Crystal record: NaBaV2O6 (P4/mmm)

The starting structure is that of NaSrNb2O6 (Cmmm), with Nb replaced by V, and Sr replaced by Ba.

Method
VASP relaxed the atoms and the lattice in PBE+U, with PBE PAW potentials (O, Na_pv, V_pv, Ba_sv_GW), a 520 eV cutoff, Gaussian smearing of 0.05 eV, U = 3.25 eV on V d and 4×4×6 k-points along the computed cell's own vectors. r2SCAN was run once at that geometry, with no U, from the same starting spins. The spins are collinear and spin–orbit coupling is left out, so no moment has an orbital part. An atom's moment is the part within a sphere round it, so the atoms' moments needn't add up to the cell's. In a test, such moments on V to Ni lay typically 0.2 to 0.4 μB from measured ordered moments. In a test, a search of spin orders like the one below ended with antiparallel spins for three in four known antiferromagnets, and with parallel ones for seven in eight ferromagnets.

Computing times, on virtual CPUs of a shared server
Method | k-points | Work | Runs | Total CPU time
PBE+U (VASP) | 4×4×6 | 1 cell of 10 atoms, relaxed | 7 | 71 min
r2SCAN (VASP) | 4×4×6 | 1 cell of 10 atoms, fixed geometry | 1 | 6.8 min
A total includes any relaxation, mostly from another method's geometry, and further runs for band edges, spin states, other properties or references, whose cells and meshes can differ.

A machine-learned potential finds that the relaxed structure, once disturbed, distorts and gains about 42 meV per atom or more. In a metal, r2SCAN tends to overstate moments. The PBE+U formation energy is against the pure elements, each relaxed by the same method but with no U on V. It includes the fitted corrections of Wang et al. (2021) that the Materials Project uses: −0.687 eV for each O and −1.700 eV for each V. In a test on known compounds, such values lay typically 0.05 eV per atom from measured enthalpies, and over 0.18 in one case of ten. It doesn't show whether the crystal is stable against other compounds.

Structure
The crystal is tetragonal, P4/mmm (No. 123), with a = 5.484 Å, c = 3.902 Å. These and the sites are of the conventional cell, and the computed one has 10 atoms.

Element | Site | Position | Spin moment in PBE+U (μB) | Spin moment in r2SCAN (μB)
O | 4j | 0.2510, 0.2510, 0 | −0.08 | −0.06
O | 2e | 0, 1/2, 1/2 | −0.07 | −0.04
Na | 1d | 1/2, 1/2, 1/2 | 0.00 | 0.00
V | 2f | 0, 1/2, 0 | 0.72 | 0.63
Ba | 1b | 0, 0, 1/2 | −0.01 | 0.00

Results
Property | Method and value
Net spin moment of the 10-atom cell | PBE+U gives 1.00 μB, r2SCAN gives 0.99 μB
Formation energy | PBE+U gives −2.538 eV/atom
Volume | PBE+U gives 11.73 Å³ per atom

In PBE+U the state given has parallel spins, and no gap or one of under 0.1 eV. Its spins started with sizes of 3 μB on V. The crystal was first relaxed from a start with parallel spins, and two other patterns of signs were then tried at that geometry. The first state is the one given. The nearest other had antiparallel spins that cancel, and lay 53 meV per atom of V above it. An order that wasn't tried may lie lower. The relaxation kept the symmetry of the atoms and their starting spins. Any distortions of under 0.02 Å were then averaged out. The crystal started in the space group Cmmm and ended in P4/mmm.